Relaxed structures: UCo5Si3

The amount of Ru in UCo5Si3 was varied, by putting it in place of one Co atom (14-fold site) in cells of 36, 18 and 9 atoms. In each cell the atoms and the lattice relaxed.

Ru substituting for Co (14-fold site) in UCo5Si3 (P4/mmm), 5% Ru, spin-polarized, relaxed in PBEsol:
{"group": "I4/mmm", "cell": {"a": 7.542, "c": 15.695}, "sites": [["Co", "2a", 0, 0, 0], ["Co", "4c", 0, 0.5, 0], ["Co", "16n", 0, 0.2507, 0.0945], ["Co", "16n", 0, 0.2527, 0.4012], ["Ru", "2b", 0, 0, 0.5], ["Si", "4e", 0, 0, 0.1719], ["Si", "4e", 0, 0, 0.3244], ["Si", "8g", 0, 0.5, 0.1748], ["Si", "8h", 0.2496, 0.2496, 0.5], ["U", "8f", 0.25, 0.25, 0.25]]}

Ru substituting for Co (14-fold site) in UCo5Si3 (P4/mmm), 5% Ru, spin-polarized, relaxed in r2SCAN (doubtful):
{"group": "I4/mmm", "cell": {"a": 7.857, "c": 15.21}, "sites": [["Co", "2a", 0, 0, 0], ["Co", "4c", 0, 0.5, 0], ["Co", "16n", 0, 0.2501, 0.0897], ["Co", "16n", 0, 0.2524, 0.4081], ["Ru", "2b", 0, 0, 0.5], ["Si", "4e", 0, 0, 0.1679], ["Si", "4e", 0, 0, 0.3278], ["Si", "8g", 0, 0.5, 0.1702], ["Si", "8h", 0.2488, 0.2488, 0], ["U", "8f", 0.25, 0.25, 0.25]]}
